Relaxed structures: C18H10Cl2N2O4

Hydrostatic pressure was applied to C18H10Cl2N2O4. The atoms and the lattice relaxed at each pressure.

C18H10Cl2N2O4 (P21/c), relaxed in r2SCAN+D3(BJ) (our DFT code) (doubtful: two programs disagree under rVV10):
{"group": "P2_1/c", "cell": {"a": 12.029, "b": 3.748, "c": 17.456, "beta": 114.25}, "sites": [["C", "4e", 0.0123, 0.6287, 0.5802], ["C", "4e", 0.0983, 0.5293, 0.4725], ["C", "4e", 0.1129, 0.673, 0.5582], ["C", "4e", 0.2891, 0.0849, 0.3528], ["C", "4e", 0.2984, 0.2435, 0.7864], ["C", "4e", 0.3945, 0.0434, 0.4275], ["C", "4e", 0.4113, 0.1068, 0.7927], ["C", "4e", 0.4839, 0.6452, 0.6355], ["C", "4e", 0.4908, 0.676, 0.0669], ["Cl", "4e", 0.0264, 0.7268, 0.1775], ["H", "4e", 0.2035, 0.5189, 0.8495], ["H", "4e", 0.2192, 0.2082, 0.728], ["H", "4e", 0.3036, 0.7368, 0.9884], ["H", "4e", 0.3958, 0.5502, 0.6299], ["H", "4e", 0.4133, 0.5294, 0.2387], ["N", "4e", 0.3907, 0.6262, 0.9947], ["O", "4e", 0.1869, 0.5585, 0.4527], ["O", "4e", 0.2102, 0.681, 0.1026]]}

C18H10Cl2N2O4 (P21/c), relaxed in optPBE-vdW (VASP):
{"group": "P2_1/c", "cell": {"a": 12.201, "b": 3.829, "c": 17.632, "beta": 114.06}, "sites": [["C", "4e", 0.0124, 0.6276, 0.5799], ["C", "4e", 0.0979, 0.5269, 0.4725], ["C", "4e", 0.1124, 0.6691, 0.5578], ["C", "4e", 0.2909, 0.0838, 0.3534], ["C", "4e", 0.2998, 0.2434, 0.7874], ["C", "4e", 0.3953, 0.0429, 0.4277], ["C", "4e", 0.4113, 0.1064, 0.7936], ["C", "4e", 0.4847, 0.6447, 0.6348], ["C", "4e", 0.4913, 0.6767, 0.0667], ["Cl", "4e", 0.0269, 0.7308, 0.177], ["H", "4e", 0.2062, 0.5207, 0.85], ["H", "4e", 0.2212, 0.2084, 0.7295], ["H", "4e", 0.307, 0.7357, 0.9888], ["H", "4e", 0.3977, 0.5478, 0.6294], ["H", "4e", 0.4135, 0.53, 0.2401], ["N", "4e", 0.3919, 0.6282, 0.9945], ["O", "4e", 0.186, 0.5541, 0.4523], ["O", "4e", 0.2095, 0.6868, 0.1024]]}

C18H10Cl2N2O4 (P21/c), relaxed in r2SCAN+rVV10 (our DFT code):
{"group": "P2_1/c", "cell": {"a": 12.017, "b": 3.704, "c": 17.453, "beta": 114.34}, "sites": [["C", "4e", 0.0125, 0.6315, 0.5802], ["C", "4e", 0.0982, 0.5289, 0.4724], ["C", "4e", 0.113, 0.6766, 0.5581], ["C", "4e", 0.2887, 0.0835, 0.3523], ["C", "4e", 0.2983, 0.2457, 0.7857], ["C", "4e", 0.3943, 0.0432, 0.4274], ["C", "4e", 0.4113, 0.1069, 0.7921], ["C", "4e", 0.4837, 0.6436, 0.6358], ["C", "4e", 0.4907, 0.6765, 0.067], ["Cl", "4e", 0.0266, 0.7208, 0.1774], ["H", "4e", 0.2028, 0.5212, 0.8491], ["H", "4e", 0.219, 0.212, 0.7269], ["H", "4e", 0.3024, 0.7385, 0.9883], ["H", "4e", 0.3954, 0.5469, 0.63], ["H", "4e", 0.4133, 0.5298, 0.2378], ["N", "4e", 0.3904, 0.6266, 0.9947], ["O", "4e", 0.187, 0.5571, 0.4526], ["O", "4e", 0.2104, 0.6735, 0.1021]]}

C18H10Cl2N2O4 (P21/c), at 1.5 GPa, relaxed in r2SCAN+D3(BJ) (our DFT code) (doubtful: two programs disagree under rVV10):
{"group": "P2_1/c", "cell": {"a": 12.061, "b": 3.485, "c": 17.491, "beta": 115.34}, "sites": [["C", "4e", 0.0113, 0.6491, 0.5792], ["C", "4e", 0.1006, 0.5141, 0.4759], ["C", "4e", 0.1139, 0.6831, 0.56], ["C", "4e", 0.2852, 0.0356, 0.3505], ["C", "4e", 0.2928, 0.1763, 0.2798], ["C", "4e", 0.3924, 0.0184, 0.4262], ["C", "4e", 0.4047, 0.1887, 0.7828], ["C", "4e", 0.489, 0.6996, 0.6441], ["C", "4e", 0.4933, 0.6458, 0.0713], ["Cl", "4e", 0.0233, 0.6867, 0.1752], ["H", "4e", 0.1999, 0.563, 0.8497], ["H", "4e", 0.2121, 0.194, 0.2206], ["H", "4e", 0.3054, 0.7329, 0.9941], ["H", "4e", 0.401, 0.6048, 0.6399], ["H", "4e", 0.4044, 0.0731, 0.7255], ["N", "4e", 0.3912, 0.6168, 0.9982], ["O", "4e", 0.1917, 0.5269, 0.4593], ["O", "4e", 0.2117, 0.6583, 0.1053]]}

C18H10Cl2N2O4 (P21/c), at 1.5 GPa, relaxed in r2SCAN+rVV10 (our DFT code):
{"group": "P2_1/c", "cell": {"a": 12.05, "b": 3.47, "c": 17.463, "beta": 115.34}, "sites": [["C", "4e", 0.0115, 0.6513, 0.5793], ["C", "4e", 0.1005, 0.5132, 0.4757], ["C", "4e", 0.114, 0.6853, 0.5598], ["C", "4e", 0.2851, 0.034, 0.3501], ["C", "4e", 0.2928, 0.1759, 0.2793], ["C", "4e", 0.3923, 0.0181, 0.4261], ["C", "4e", 0.4047, 0.1851, 0.7826], ["C", "4e", 0.489, 0.6949, 0.6441], ["C", "4e", 0.4933, 0.6478, 0.0713], ["Cl", "4e", 0.0236, 0.6819, 0.1754], ["H", "4e", 0.1997, 0.5673, 0.8492], ["H", "4e", 0.2122, 0.1919, 0.2198], ["H", "4e", 0.3049, 0.7362, 0.9939], ["H", "4e", 0.4009, 0.5971, 0.6397], ["H", "4e", 0.4043, 0.0675, 0.7252], ["N", "4e", 0.3912, 0.6186, 0.9981], ["O", "4e", 0.1916, 0.5243, 0.4589], ["O", "4e", 0.2119, 0.6536, 0.1048]]}

C18H10Cl2N2O4 (P21/c), at 3 GPa, relaxed in r2SCAN+D3(BJ) (our DFT code):
{"group": "P2_1/c", "cell": {"a": 11.971, "b": 3.407, "c": 17.271, "beta": 115.27}, "sites": [["C", "4e", 0.0127, 0.6544, 0.5802], ["C", "4e", 0.1003, 0.5104, 0.475], ["C", "4e", 0.1151, 0.6872, 0.5599], ["C", "4e", 0.284, 0.0327, 0.3489], ["C", "4e", 0.2918, 0.1758, 0.2774], ["C", "4e", 0.3917, 0.0185, 0.4255], ["C", "4e", 0.404, 0.1794, 0.7807], ["C", "4e", 0.4893, 0.6869, 0.6453], ["C", "4e", 0.4934, 0.6512, 0.072], ["Cl", "4e", 0.0248, 0.6758, 0.1772], ["H", "4e", 0.1984, 0.5718, 0.848], ["H", "4e", 0.2113, 0.1894, 0.2172], ["H", "4e", 0.3039, 0.7423, 0.9939], ["H", "4e", 0.4011, 0.5847, 0.6408], ["H", "4e", 0.4032, 0.0594, 0.7228], ["N", "4e", 0.3908, 0.6208, 0.9983], ["O", "4e", 0.1915, 0.5176, 0.4576], ["O", "4e", 0.2137, 0.6479, 0.1046]]}

C18H10Cl2N2O4 (P21/c), at 3 GPa, relaxed in rVV10 (our DFT code):
{"group": "P2_1/c", "cell": {"a": 12.091, "b": 3.415, "c": 17.343, "beta": 115.13}, "sites": [["C", "4e", 0.0128, 0.6546, 0.5805], ["C", "4e", 0.1004, 0.5062, 0.4753], ["C", "4e", 0.1153, 0.6826, 0.5604], ["C", "4e", 0.2838, 0.0312, 0.3496], ["C", "4e", 0.2905, 0.1722, 0.2773], ["C", "4e", 0.3915, 0.017, 0.4257], ["C", "4e", 0.4017, 0.1872, 0.7792], ["C", "4e", 0.4915, 0.6952, 0.6472], ["C", "4e", 0.4947, 0.6467, 0.0731], ["Cl", "4e", 0.0248, 0.6769, 0.1781], ["H", "4e", 0.1986, 0.57, 0.8496], ["H", "4e", 0.2095, 0.1877, 0.2177], ["H", "4e", 0.3065, 0.7367, 0.9962], ["H", "4e", 0.4002, 0.0698, 0.7207], ["H", "4e", 0.4038, 0.595, 0.6436], ["N", "4e", 0.3916, 0.6176, 0.9996], ["O", "4e", 0.1916, 0.5104, 0.4577], ["O", "4e", 0.2144, 0.6555, 0.1058]]}

C18H10Cl2N2O4 (P21/c), at 3 GPa, relaxed in r2SCAN+rVV10 (our DFT code):
{"group": "P2_1/c", "cell": {"a": 11.958, "b": 3.395, "c": 17.248, "beta": 115.27}, "sites": [["C", "4e", 0.0129, 0.656, 0.5804], ["C", "4e", 0.1002, 0.5096, 0.4748], ["C", "4e", 0.1152, 0.6888, 0.5597], ["C", "4e", 0.2838, 0.0321, 0.3485], ["C", "4e", 0.2919, 0.1763, 0.277], ["C", "4e", 0.3916, 0.0188, 0.4254], ["C", "4e", 0.4041, 0.1754, 0.7806], ["C", "4e", 0.4892, 0.6819, 0.6452], ["C", "4e", 0.4934, 0.6535, 0.0719], ["Cl", "4e", 0.0251, 0.6722, 0.1775], ["H", "4e", 0.1981, 0.5748, 0.8475], ["H", "4e", 0.2113, 0.1884, 0.2165], ["H", "4e", 0.3032, 0.7459, 0.9934], ["H", "4e", 0.4008, 0.5773, 0.6404], ["H", "4e", 0.4032, 0.0535, 0.7227], ["N", "4e", 0.3906, 0.6227, 0.9981], ["O", "4e", 0.1915, 0.5153, 0.4572], ["O", "4e", 0.214, 0.6445, 0.1042]]}

C18H10Cl2N2O4 (P21/c), at 3 GPa, relaxed in HSE06+D3(BJ) (our DFT code):
{"group": "P2_1/c", "cell": {"a": 11.744, "b": 3.528, "c": 17.05, "beta": 114.81}, "sites": [["C", "4e", 0.0117, 0.6574, 0.5802], ["C", "4e", 0.1005, 0.5073, 0.4735], ["C", "4e", 0.1151, 0.6842, 0.5584], ["C", "4e", 0.2834, 0.0348, 0.3476], ["C", "4e", 0.2915, 0.1934, 0.2776], ["C", "4e", 0.3919, 0.0188, 0.4256], ["C", "4e", 0.4051, 0.1497, 0.7829], ["C", "4e", 0.4878, 0.6607, 0.643], ["C", "4e", 0.492, 0.665, 0.0701], ["Cl", "4e", 0.0249, 0.6645, 0.1771], ["H", "4e", 0.197, 0.5802, 0.8451], ["H", "4e", 0.2105, 0.2086, 0.2167], ["H", "4e", 0.2949, 0.7234, 0.4884], ["H", "4e", 0.3989, 0.5508, 0.6377], ["H", "4e", 0.4042, 0.019, 0.7256], ["N", "4e", 0.3895, 0.6368, 0.9962], ["O", "4e", 0.1936, 0.5158, 0.455], ["O", "4e", 0.2151, 0.659, 0.1023]]}

C18H10Cl2N2O4 (P21/c), at 4.5 GPa, relaxed in r2SCAN+D3(BJ) (our DFT code):
{"group": "P2_1/c", "cell": {"a": 11.863, "b": 3.36, "c": 17.068, "beta": 115.16}, "sites": [["C", "4e", 0.0141, 0.6597, 0.5812], ["C", "4e", 0.0997, 0.5074, 0.4738], ["C", "4e", 0.1162, 0.691, 0.5595], ["C", "4e", 0.283, 0.0331, 0.3472], ["C", "4e", 0.2915, 0.1798, 0.2754], ["C", "4e", 0.3911, 0.0206, 0.4249], ["C", "4e", 0.4041, 0.1646, 0.7795], ["C", "4e", 0.4888, 0.6698, 0.6456], ["C", "4e", 0.4931, 0.6589, 0.0721], ["Cl", "4e", 0.0266, 0.6647, 0.179], ["H", "4e", 0.1969, 0.5776, 0.8459], ["H", "4e", 0.2113, 0.1892, 0.2142], ["H", "4e", 0.3013, 0.7464, 0.4925], ["H", "4e", 0.4003, 0.5599, 0.6405], ["H", "4e", 0.4031, 0.0387, 0.7213], ["N", "4e", 0.39, 0.6259, 0.9979], ["O", "4e", 0.1911, 0.5103, 0.4553], ["O", "4e", 0.2159, 0.6398, 0.1032]]}

C18H10Cl2N2O4 (P21/c), at 4.5 GPa, relaxed in rVV10 (our DFT code):
{"group": "P2_1/c", "cell": {"a": 12.011, "b": 3.358, "c": 17.174, "beta": 115.05}, "sites": [["C", "4e", 0.0139, 0.6592, 0.5813], ["C", "4e", 0.1001, 0.503, 0.4745], ["C", "4e", 0.1163, 0.6854, 0.5603], ["C", "4e", 0.2828, 0.0301, 0.3484], ["C", "4e", 0.2898, 0.1731, 0.2756], ["C", "4e", 0.3909, 0.0177, 0.4252], ["C", "4e", 0.4013, 0.1787, 0.7778], ["C", "4e", 0.4915, 0.6843, 0.648], ["C", "4e", 0.4947, 0.6511, 0.0736], ["Cl", "4e", 0.026, 0.6682, 0.1796], ["H", "4e", 0.1973, 0.5755, 0.8483], ["H", "4e", 0.209, 0.1857, 0.2152], ["H", "4e", 0.3054, 0.7432, 0.996], ["H", "4e", 0.3995, 0.0573, 0.7189], ["H", "4e", 0.4036, 0.5783, 0.644], ["N", "4e", 0.3912, 0.6204, 0.9996], ["O", "4e", 0.1914, 0.5027, 0.4563], ["O", "4e", 0.2162, 0.6484, 0.105]]}

C18H10Cl2N2O4 (P21/c), at 4.5 GPa, relaxed in r2SCAN+rVV10 (our DFT code):
{"group": "P2_1/c", "cell": {"a": 11.86, "b": 3.347, "c": 17.066, "beta": 115.2}, "sites": [["C", "4e", 0.0144, 0.6607, 0.5812], ["C", "4e", 0.0995, 0.5078, 0.4737], ["C", "4e", 0.1163, 0.6928, 0.5593], ["C", "4e", 0.2828, 0.0329, 0.347], ["C", "4e", 0.2916, 0.1797, 0.2752], ["C", "4e", 0.3911, 0.0211, 0.4248], ["C", "4e", 0.4042, 0.1627, 0.7795], ["C", "4e", 0.4887, 0.6671, 0.6455], ["C", "4e", 0.4931, 0.6601, 0.072], ["Cl", "4e", 0.0268, 0.6626, 0.1791], ["H", "4e", 0.1967, 0.579, 0.8456], ["H", "4e", 0.2114, 0.1878, 0.2137], ["H", "4e", 0.3006, 0.7446, 0.4922], ["H", "4e", 0.3999, 0.5558, 0.6401], ["H", "4e", 0.4032, 0.0359, 0.7212], ["N", "4e", 0.3899, 0.6266, 0.9978], ["O", "4e", 0.1909, 0.5106, 0.455], ["O", "4e", 0.2159, 0.6358, 0.1029]]}

C18H10Cl2N2O4 (P21/c), at 4.5 GPa, relaxed in HSE06+D3(BJ) (our DFT code):
{"group": "P2_1/c", "cell": {"a": 11.716, "b": 3.439, "c": 16.934, "beta": 114.97}, "sites": [["C", "4e", 0.0133, 0.6606, 0.5811], ["C", "4e", 0.0997, 0.5063, 0.4729], ["C", "4e", 0.116, 0.6886, 0.5586], ["C", "4e", 0.2824, 0.0361, 0.3464], ["C", "4e", 0.2912, 0.193, 0.2758], ["C", "4e", 0.3913, 0.0213, 0.425], ["C", "4e", 0.405, 0.1462, 0.7812], ["C", "4e", 0.4876, 0.6552, 0.644], ["C", "4e", 0.492, 0.667, 0.0707], ["Cl", "4e", 0.0263, 0.6581, 0.1787], ["H", "4e", 0.1957, 0.5799, 0.844], ["H", "4e", 0.2105, 0.2051, 0.214], ["H", "4e", 0.2949, 0.7246, 0.4886], ["H", "4e", 0.3984, 0.5423, 0.6383], ["H", "4e", 0.4039, 0.0145, 0.7233], ["N", "4e", 0.3892, 0.6356, 0.9963], ["O", "4e", 0.1924, 0.5118, 0.4539], ["O", "4e", 0.2165, 0.6487, 0.1021]]}

C18H10Cl2N2O4 (P21/c), at 6 GPa, relaxed in r2SCAN+D3(BJ) (our DFT code):
{"group": "P2_1/c", "cell": {"a": 11.807, "b": 3.306, "c": 16.949, "beta": 115.15}, "sites": [["C", "4e", 0.0154, 0.6626, 0.5819], ["C", "4e", 0.099, 0.5068, 0.473], ["C", "4e", 0.117, 0.6941, 0.5593], ["C", "4e", 0.2822, 0.0336, 0.3463], ["C", "4e", 0.2913, 0.1802, 0.274], ["C", "4e", 0.3907, 0.0224, 0.4245], ["C", "4e", 0.4041, 0.1585, 0.7785], ["C", "4e", 0.4886, 0.6618, 0.6461], ["C", "4e", 0.493, 0.6622, 0.0724], ["Cl", "4e", 0.0281, 0.6596, 0.1803], ["H", "4e", 0.1959, 0.5797, 0.8448], ["H", "4e", 0.2114, 0.1862, 0.2121], ["H", "4e", 0.3001, 0.7435, 0.4921], ["H", "4e", 0.3998, 0.5477, 0.6406], ["H", "4e", 0.4029, 0.0302, 0.72], ["N", "4e", 0.3896, 0.6266, 0.9979], ["O", "4e", 0.1902, 0.5078, 0.4537], ["O", "4e", 0.2172, 0.6322, 0.1024]]}

C18H10Cl2N2O4 (P21/c), at 6 GPa, relaxed in rVV10 (our DFT code):
{"group": "P2_1/c", "cell": {"a": 11.94, "b": 3.31, "c": 17.042, "beta": 115.01}, "sites": [["C", "4e", 0.0152, 0.6623, 0.582], ["C", "4e", 0.0995, 0.5021, 0.4736], ["C", "4e", 0.1171, 0.6886, 0.5599], ["C", "4e", 0.282, 0.0303, 0.3473], ["C", "4e", 0.2897, 0.1744, 0.2742], ["C", "4e", 0.3905, 0.0194, 0.4247], ["C", "4e", 0.4014, 0.1702, 0.7769], ["C", "4e", 0.4912, 0.674, 0.6483], ["C", "4e", 0.4946, 0.6554, 0.0738], ["Cl", "4e", 0.0275, 0.662, 0.1809], ["H", "4e", 0.1962, 0.5791, 0.8469], ["H", "4e", 0.2091, 0.1837, 0.2131], ["H", "4e", 0.304, 0.7477, 0.9955], ["H", "4e", 0.3995, 0.0453, 0.7178], ["H", "4e", 0.403, 0.563, 0.6439], ["N", "4e", 0.3907, 0.6221, 0.9995], ["O", "4e", 0.1906, 0.0003, 0.9545], ["O", "4e", 0.2176, 0.6405, 0.104]]}

C18H10Cl2N2O4 (P21/c), at 6 GPa, relaxed in optPBE-vdW (VASP):
{"group": "P2_1/c", "cell": {"a": 11.996, "b": 3.316, "c": 17.179, "beta": 115.05}, "sites": [["C", "4e", 0.0147, 0.6614, 0.5814], ["C", "4e", 0.0994, 0.5043, 0.474], ["C", "4e", 0.1164, 0.6892, 0.5597], ["C", "4e", 0.2834, 0.0312, 0.348], ["C", "4e", 0.2915, 0.1754, 0.2755], ["C", "4e", 0.3912, 0.0195, 0.425], ["C", "4e", 0.4031, 0.1697, 0.7786], ["C", "4e", 0.4902, 0.6733, 0.6468], ["C", "4e", 0.4941, 0.6557, 0.073], ["Cl", "4e", 0.0272, 0.6668, 0.1795], ["H", "4e", 0.1978, 0.5777, 0.8472], ["H", "4e", 0.2115, 0.1848, 0.2147], ["H", "4e", 0.3046, 0.7459, 0.995], ["H", "4e", 0.4018, 0.0455, 0.7201], ["H", "4e", 0.4023, 0.5618, 0.6421], ["N", "4e", 0.3909, 0.6221, 0.9991], ["O", "4e", 0.1904, 0.5035, 0.4551], ["O", "4e", 0.2164, 0.6392, 0.1039]]}

C18H10Cl2N2O4 (P21/c), at 6 GPa, relaxed in r2SCAN+rVV10 (our DFT code):
{"group": "P2_1/c", "cell": {"a": 11.801, "b": 3.297, "c": 16.945, "beta": 115.19}, "sites": [["C", "4e", 0.0157, 0.6635, 0.582], ["C", "4e", 0.0988, 0.5072, 0.4728], ["C", "4e", 0.1171, 0.6959, 0.5591], ["C", "4e", 0.2821, 0.0341, 0.3461], ["C", "4e", 0.2915, 0.1808, 0.2738], ["C", "4e", 0.3906, 0.0233, 0.4245], ["C", "4e", 0.4044, 0.1555, 0.7786], ["C", "4e", 0.4884, 0.6581, 0.6458], ["C", "4e", 0.4929, 0.6639, 0.0722], ["Cl", "4e", 0.0283, 0.6578, 0.1805], ["H", "4e", 0.1956, 0.5806, 0.8444], ["H", "4e", 0.2116, 0.1854, 0.2116], ["H", "4e", 0.2993, 0.7413, 0.4916], ["H", "4e", 0.3993, 0.5424, 0.6401], ["H", "4e", 0.4032, 0.0261, 0.72], ["N", "4e", 0.3894, 0.6275, 0.9977], ["O", "4e", 0.1899, 0.508, 0.4532], ["O", "4e", 0.2174, 0.6283, 0.102]]}

C18H10Cl2N2O4 (P21/c), at 6 GPa, relaxed in HSE06+D3(BJ) (our DFT code):
{"group": "P2_1/c", "cell": {"a": 11.679, "b": 3.369, "c": 16.829, "beta": 115.0}, "sites": [["C", "4e", 0.0146, 0.6634, 0.5819], ["C", "4e", 0.099, 0.5062, 0.4723], ["C", "4e", 0.1168, 0.6925, 0.5586], ["C", "4e", 0.2818, 0.0367, 0.3455], ["C", "4e", 0.2911, 0.1927, 0.2743], ["C", "4e", 0.3909, 0.0234, 0.4246], ["C", "4e", 0.405, 0.1416, 0.78], ["C", "4e", 0.4874, 0.6484, 0.6447], ["C", "4e", 0.492, 0.6697, 0.0711], ["Cl", "4e", 0.0276, 0.6532, 0.18], ["H", "4e", 0.1947, 0.5813, 0.8431], ["H", "4e", 0.2107, 0.2014, 0.2119], ["H", "4e", 0.294, 0.7246, 0.4885], ["H", "4e", 0.398, 0.5318, 0.6388], ["H", "4e", 0.4038, 0.0082, 0.7217], ["N", "4e", 0.3889, 0.6355, 0.9964], ["O", "4e", 0.1913, 0.5099, 0.4526], ["O", "4e", 0.2176, 0.6395, 0.1015]]}
